Gd5Fe2B6 (R-3m)

The starting structure is that of Nd5Mn2B6 (R-3m), with Nd replaced by Gd, and Mn replaced by Fe.

Method
VASP relaxed the atoms and the lattice in PBE+U, with PBE PAW potentials (B, Fe_pv, Gd), a 520 eV cutoff, Gaussian smearing of 0.1 eV, U = 6 eV on Gd f and 6×6×6 k-points along the computed cell's own vectors. The spins are collinear and spin–orbit coupling is left out, so no moment has an orbital part. An atom's moment is the part within a sphere round it, so the atoms' moments needn't add up to the cell's. In a test, such moments on V to Ni lay typically 0.2 to 0.4 μB from measured ordered moments. In a test, a search of spin orders like the one below ended with antiparallel spins for three in four known antiferromagnets, and with parallel ones for seven in eight ferromagnets.

Computing times, on virtual CPUs of a shared Intel Xeon server
Method | k-points | Work | Runs | Total CPU time
PBE+U (VASP) | 6×6×6 | 1 cell of 13 atoms, relaxed | 6 | 65 h
A total includes any relaxation, mostly from another method's geometry, and further runs for band edges, spin states, other properties or references, whose cells and meshes can differ.

The PBE+U formation energy is against the pure elements, each relaxed by the same method, and has no fitted corrections. In a test on known compounds, such values lay typically 0.05 eV per atom from measured enthalpies, and over 0.18 in one case of ten. It doesn't show whether the crystal is stable against other compounds.

Structure
The crystal is trigonal (R-3m). Its 13-atom cell in JSON:
{"lattice_angstrom": [[-5.4433, 0.0, 0.0], [2.7217, -4.7141, 0.0], [2.7217, 1.5714, 7.8559]], "species": ["B", "B", "B", "B", "B", "B", "Fe", "Fe", "Gd", "Gd", "Gd", "Gd", "Gd"], "fractional": [[0.6673, 0.5, 0.5], [0.3327, 0.8327, 0.5], [0.0, 0.1673, 0.5], [0.6673, 0.1673, 0.5], [0.0, 0.8327, 0.5], [0.3327, 0.5, 0.5], [0.761, 0.8805, 0.6415], [0.239, 0.1195, 0.3585], [0.0, 0.0, 0.0], [0.4977, 0.7488, 0.2465], [0.5023, 0.2512, 0.7535], [0.1667, 0.5833, 0.75], [0.8333, 0.4167, 0.25]]}

Spin moments in μB, in the same order of atoms:
PBE+U: −0.02 −0.02 −0.02 −0.02 −0.02 −0.02 −0.82 −0.82 7.03 6.96 6.96 6.96 6.96

Results
Property | Method and value
Net spin moment of the 13-atom cell | PBE+U gives 35.17 μB
Formation energy | PBE+U gives −0.434 eV/atom
Volume | PBE+U gives 15.51 Å³ per atom

In PBE+U the state given has antiparallel spins that don't cancel, and no gap or one of under 0.1 eV. Its spins started with sizes of 3 μB on Fe and 7 μB on Gd. The crystal was first relaxed from a start with the spin of Gd opposed to those of the 3d metals, and two other patterns of signs were then tried at that geometry. The first state is the one given. The nearest other had antiparallel spins that cancel, and lay 12 meV per atom of Fe or Gd above it. An order that wasn't tried may lie lower. The relaxation kept the symmetry of the atoms and their starting spins. Any distortions of under 0.02 Å were then averaged out.